Monoclinic Ga5BN5P from first principles

The starting structure is that of GaN (P6_3mc), with 1/6 of the N replaced by P and 1/6 of the Ga replaced by B in one ordered arrangement.

Method
VASP relaxed the cell in r2SCAN, with PBE PAW potentials (B, N, P, Ga_d), a 520 eV cutoff, Gaussian smearing of 0.1 eV. That geometry also served for the hybrid HSE06 (VASP). A copy was also relaxed with PBEsol (VASP).

Computing times, on virtual CPUs of a shared Intel Xeon server
Method | k-points | One run
r2SCAN (VASP) | 10×6×10 | 5.4 min on 8 CPUs
PBEsol (VASP) | 10×6×10 | 3.2 min on 6 CPUs
HSE06 (VASP) | 6×4×6 | 2.3 h on 16 CPUs
One run is the wall time to compute the 12-atom cell from scratch, at fixed geometry with those k-points, plus any analysis of its bands, orbitals and charges, which differs between methods.

A machine-learned potential finds that this structure, once disturbed, distorts and gains at least 66 meV per atom. The formation energy's elemental references include orthorhombic P.

Properties
Property | Method and value
Band gap (eV) | r2SCAN gives 0.21, HSE06 gives 0.83, PBEsol gives 0.00
Formation energy (eV/atom) | r2SCAN gives −0.382, PBEsol gives −0.355
Volume per atom (Å³) | r2SCAN gives 11.69, PBEsol gives 11.58

The r2SCAN gap is so narrow that the bands may be crossed or inverted.

Stability
At 0 K, the machine-learned potential PET-MAD-S 1.6 finds it unstable, with imaginary vibration at the zone centre (down to 308i cm⁻¹).

Structure
data_Ga5BN5P
_symmetry_space_group_name_H-M 'Cm'
_symmetry_Int_Tables_number 8
_cell_length_a 16.853
_cell_length_b 3.225
_cell_length_c 5.161
_cell_angle_alpha 90
_cell_angle_beta 91.35
_cell_angle_gamma 90
loop_
_atom_site_label
_atom_site_fract_x
_atom_site_fract_y
_atom_site_fract_z
B1 0.1152 0 0.4876
N1 0.4531 0 0.1149
N2 0.8925 0 0.6095
N3 0.1995 0 0.6109
N4 0.1049 0 0.1838
N5 0.5672 0 0.6136
P1 0.7805 0 0.115
Ga1 0.4517 0 0.4935
Ga2 0.9053 0 0.9809
Ga3 0.7689 0 0.5458
Ga4 0.2009 0 0.9863
Ga5 0.5601 0 0.0082